Relaxed structures: TaCoIr

The Co and Ir atoms of TaCoIr were arranged in different patterns on the sites that they share. All patterns used one cell of 12 atoms with 8 of these sites, and the atoms and the lattice relaxed.

TaCoIr (Pmmm), relaxed in r2SCAN (VASP):
{"group": "Pmmm", "cell": {"a": 3.774, "b": 3.779, "c": 11.783}, "sites": [["Co", "1a", 0, 0, 0], ["Co", "1d", 0.5, 0, 0.5], ["Co", "2s", 0.5, 0, 0.1606], ["Ir", "1f", 0.5, 0.5, 0], ["Ir", "1g", 0, 0.5, 0.5], ["Ir", "2t", 0.5, 0.5, 0.3311], ["Ta", "2q", 0, 0, 0.3416], ["Ta", "2r", 0, 0.5, 0.1509]]}

TaCoIr (Pmmm), relaxed in PBEsol (VASP):
{"group": "Pmmm", "cell": {"a": 3.757, "b": 3.76, "c": 11.717}, "sites": [["Co", "1a", 0, 0, 0], ["Co", "1d", 0.5, 0, 0.5], ["Co", "2s", 0.5, 0, 0.1605], ["Ir", "1f", 0.5, 0.5, 0], ["Ir", "1g", 0, 0.5, 0.5], ["Ir", "2t", 0.5, 0.5, 0.3315], ["Ta", "2q", 0, 0, 0.3413], ["Ta", "2r", 0, 0.5, 0.1513]]}

TaCoIr (Cmmm), relaxed in r2SCAN (VASP):
{"group": "Cmmm", "cell": {"a": 3.836, "b": 11.644, "c": 3.739}, "sites": [["Co", "2b", 0, 0.5, 0], ["Co", "2d", 0, 0, 0.5], ["Ir", "4j", 0, 0.3397, 0.5], ["Ta", "4i", 0, 0.1486, 0]]}

TaCoIr (Cmmm), relaxed in PBEsol (VASP):
{"group": "Cmmm", "cell": {"a": 3.82, "b": 11.549, "c": 3.73}, "sites": [["Co", "2b", 0, 0.5, 0], ["Co", "2d", 0, 0, 0.5], ["Ir", "4j", 0, 0.3398, 0.5], ["Ta", "4i", 0, 0.1488, 0]]}

TaCoIr (Pmma), relaxed in r2SCAN (VASP):
{"group": "Pmma", "cell": {"a": 3.815, "b": 3.746, "c": 11.769}, "sites": [["Co", "2e", 0.25, 0, 0.2435], ["Co", "2f", 0.25, 0.5, 0.082], ["Ir", "2f", 0.25, 0.5, 0.4111], ["Ir", "2f", 0.25, 0.5, 0.7577], ["Ta", "2e", 0.25, 0, 0.5995], ["Ta", "2e", 0.25, 0, 0.9093]]}

TaCoIr (Pmma), relaxed in PBEsol (VASP):
{"group": "Pmma", "cell": {"a": 3.789, "b": 3.737, "c": 11.699}, "sites": [["Co", "2e", 0.25, 0, 0.2437], ["Co", "2f", 0.25, 0.5, 0.0824], ["Ir", "2f", 0.25, 0.5, 0.411], ["Ir", "2f", 0.25, 0.5, 0.7574], ["Ta", "2e", 0.25, 0, 0.5991], ["Ta", "2e", 0.25, 0, 0.9095]]}

TaCoIr (Pmm2), relaxed in PBEsol (VASP):
{"group": "Pmm2", "cell": {"a": 3.722, "b": 3.805, "c": 11.69}, "sites": [["Co", "1a", 0, 0, 0.9971], ["Co", "1c", 0.5, 0, 0.5078], ["Co", "1c", 0.5, 0, 0.8358], ["Co", "1d", 0.5, 0.5, 0.6715], ["Ir", "1b", 0, 0.5, 0.5124], ["Ir", "1c", 0.5, 0, 0.1655], ["Ir", "1d", 0.5, 0.5, 0.3427], ["Ir", "1d", 0.5, 0.5, 0.9966], ["Ta", "1a", 0, 0, 0.3531], ["Ta", "1a", 0, 0, 0.6632], ["Ta", "1b", 0, 0.5, 0.1545], ["Ta", "1b", 0, 0.5, 0.844]]}
